Crystal record: Mg2CdSn5O8 (Pm)

The starting structure is that of SnO (P4/nmm), with 1/4 of the Sn replaced by Mg and 1/8 of the Sn replaced by Cd in one ordered arrangement.

How was it computed?
Structure relaxed by r2SCAN+D3(BJ) in the program VASP. Also run on that structure: the hybrid HSEsol (VASP). Relaxed separately: PBE+D3(BJ) (VASP).

Computing times, on virtual CPUs of a shared server
Method | k-points | One run
r2SCAN+D3(BJ) (VASP) | 3×7×3 | not given
r2SCAN+D3(BJ) (GPAW) | 3×7×3 | 25 min on 8 CPUs
PBE+D3(BJ) (VASP) | 3×7×3 | not given
r2SCAN (VASP) | 3×7×3 | not given
HSEsol (VASP) | 2×4×2 | not given
One run is the wall time to compute the 16-atom cell from scratch, at fixed geometry with those k-points, plus any analysis of its bands, orbitals and charges, which differs between methods.

A machine-learned potential finds that this structure, once disturbed, distorts and gains at least 36 meV per atom.

Where are the atoms?
The crystal is monoclinic, Pm (No. 6), with a = 7.972 Å, b = 3.605 Å, c = 9.720 Å, β = 104.0°. Its sites are O 1b (0.192, 1/2, 0.011), 1a (0.922, 0, 0.976), 1b (0.674, 1/2, 0.026), 1a (0.426, 0, 0.003), 1b (0.585, 1/2, 0.537), 1a (0.316, 0, 0.487), 1b (0.068, 1/2, 0.501), 1a (0.807, 0, 0.449); Mg 1b (0.831, 1/2, 0.535), 1a (0.551, 0, 0.444); Cd 1b (0.967, 1/2, 0.119); Sn 1a (0.139, 0, 0.881), 1a (0.649, 0, 0.892), 1b (0.365, 1/2, 0.629), 1a (0.046, 0, 0.384), 1b (0.460, 1/2, 0.126).

What is known of its stability?
At 0 K, the machine-learned potential MACE-MPA-0+D3(BJ) finds it unstable against strain.

What does the calculation predict?
Method | Band gap (eV) | Formation energy (eV/atom) | Volume per atom (Å³)
r2SCAN+D3(BJ) | 0.27 | −1.669 | 16.94
HSEsol | 0.67 | n/a | n/a
PBE+D3(BJ) | 0.19 | −1.545 | 17.10